Relaxed structures: Co8InSiAl6

In Co8InSiAl6, the spins of the Co atoms were started parallel, alternating in sign from one plane of Co to the next, or absent. Indices refer to the conventional cell of the ordered crystal (Fmmm). The atoms, the lattice and the sizes of the moments relaxed in each state.

Co8InSiAl6 (Fmmm), spins ferromagnetic, relaxed in PBEsol (VASP):
{"group": "Fmmm", "cell": {"a": 5.784, "b": 8.034, "c": 15.959}, "sites": [["Al", "8i", 0, 0, 0.2519], ["Al", "16m", 0, 0.2487, 0.3728], ["Co", "8e", 0.25, 0.25, 0], ["Co", "8f", 0.25, 0.25, 0.25], ["Co", "16n", 0.2353, 0, 0.1253], ["In", "4b", 0, 0, 0.5], ["Si", "4a", 0, 0, 0]]}

Co8InSiAl6 (Fmmm), spins alternating (010) planes, relaxed in PBEsol (VASP):
{"group": "Fmmm", "cell": {"a": 5.832, "b": 8.0, "c": 15.886}, "sites": [["Al", "8i", 0, 0, 0.2481], ["Al", "16m", 0, 0.2487, 0.1272], ["Co", "8e", 0.25, 0.25, 0], ["Co", "8f", 0.25, 0.25, 0.25], ["Co", "16n", 0.2349, 0, 0.3749], ["In", "4a", 0, 0, 0], ["Si", "4b", 0, 0, 0.5]]}

Co8InSiAl6 (Fmmm), no spin, relaxed in PBEsol (VASP):
{"group": "Fmmm", "cell": {"a": 5.831, "b": 8.001, "c": 15.887}, "sites": [["Al", "8i", 0, 0, 0.2519], ["Al", "16m", 0, 0.2487, 0.3728], ["Co", "8e", 0.25, 0.25, 0], ["Co", "8f", 0.25, 0.25, 0.25], ["Co", "16n", 0.2349, 0, 0.1251], ["In", "4b", 0, 0, 0.5], ["Si", "4a", 0, 0, 0]]}
